Crystal record: Cs3K9In2As6 (Pm)

Cs3K9In2As6 was derived from Cs6InAs3 (P21/m) by replacing 75% of the Cs by K in an ordered pattern.

The geometry is from PBE (our DFT code, 420 eV cutoff) under symmetry constraints. Single-point runs followed with the hybrid HSE06@PBE (GPAW). Values from the machine-learned potential PET-OMat-S follow a separate relaxation.

Computing times, on virtual CPUs of a shared Intel Xeon (Granite Rapids) server
Method | k-points | One run
PBE (our DFT code) | 2×3×2 | 3.1 min on 2 CPUs
r2SCAN+D3(BJ)-ATM (our DFT code) | 2×3×2 | 2.1 min on 2 CPUs
HSE06@PBE (GPAW) | 1×2×1 | not given
PET-OMat-S | n/a | under 1 s on 1 CPU
One run is the wall time to compute the 20-atom cell from scratch, at fixed geometry with those k-points, plus any analysis of its bands, orbitals and charges, which differs between methods.

The HSE06@PBE k-mesh misses a band edge, which was reached by a step of 0.08 eV along the PBE bands.

Property | PBE | HSE06@PBE | PET-OMat-S
Band gap (eV) | 0.21 | 0.78 | n/a
Formation energy (eV/atom) | −0.392 | n/a | −0.394
Volume per atom (Å³) | 36.49 | n/a | 36.57
Bulk modulus (GPa) | n/a | n/a | 12

At 0 K, PET-OMat-S finds no imaginary vibration in a supercell of 40 atoms. Its PBE energy of mixing from Cs6InAs3 and K6InAs3 in the P21/m structure is +13 meV/atom.

The crystal is monoclinic (Pm). Its primitive cell in POSCAR format:
Cs3K9In2As6
1.0
10.5364 0 0.1361
0 5.9916 0
-2.2582 0 11.5323
As In Cs K
6 2 3 9
Direct
0.156 0.25 0.8788
0.8185 0.75 0.1079
0.2075 0.25 0.5052
0.8025 0.75 0.4976
0.5694 0.25 0.7867
0.4274 0.75 0.2375
0.3176 0.25 0.7247
0.6808 0.75 0.2791
0.45 0.75 0.9316
0.5716 0.25 0.4753
0.0922 0.75 0.3517
0.5657 0.25 0.0826
0.7211 0.75 0.771
0.285 0.25 0.2241
0.4209 0.75 0.5323
0.863 0.25 0.9705
0.1245 0.75 0.0153
0.8886 0.25 0.3248
0.1081 0.75 0.6732
0.9296 0.25 0.6299